Crystal record: CuSbCl4 (P-1)

The starting structure is that of PdBr2 (C2/c), with Pd replaced by equal parts of Cu and Sb and Br replaced by Cl in one ordered arrangement.

We optimised the atoms and lattice with plane-wave PBE+D3(BJ) in VASP, keeping the symmetry. We then ran the hybrid HSE06 (VASP) on the result.

Computing times, on virtual CPUs of a shared server
Method | k-points | One run
PBE+D3(BJ) (VASP) | 11×5×6 | not given
r2SCAN+D3(BJ) (GPAW) | 11×5×6 | 31 min on 8 CPUs
HSE06 (VASP) | 6×3×3 | not given
One run is the wall time to compute the 6-atom cell from scratch, at fixed geometry with those k-points, plus any analysis of its bands, orbitals and charges, which differs between methods.

A machine-learned potential finds that this structure, once disturbed, distorts and gains at least 31 meV per atom. The density of states is a broadened average over interpolated bands, and can be 20% or more from the value at the Fermi level itself. The spins were started parallel, and another order may lie lower.

The crystal is triclinic (P-1). Its primitive cell in fractional coordinates:
a, b, c = 3.413, 7.187, 6.986 Å; α, β, γ = 108.9°, 114.96°, 79.65°
Cl 0.2879 0.2059 0.7194
Cl 0.5093 0.3595 0.2543
Cl 0.7121 0.7941 0.2806
Cl 0.4907 0.6405 0.7457
Cu 0.5 0.5 0
Sb 0.5 0 0

Formation energy (eV/atom): PBE+D3(BJ) gives −0.624
Spin moment per atom (μB): PBE+D3(BJ) gives 0.12, HSE06 gives 0.17
Volume per atom (Å³): PBE+D3(BJ) gives 24.47
Density of states at E_F (states/eV per atom): PBE+D3(BJ) gives 0.35

It has no band gap in PBE+D3(BJ), and the states at the Fermi level are mainly Cu d and Cl p. Local-orbital PBE in the program CP2K disagrees on the density of states at E_F, giving 0.77 states/eV per atom.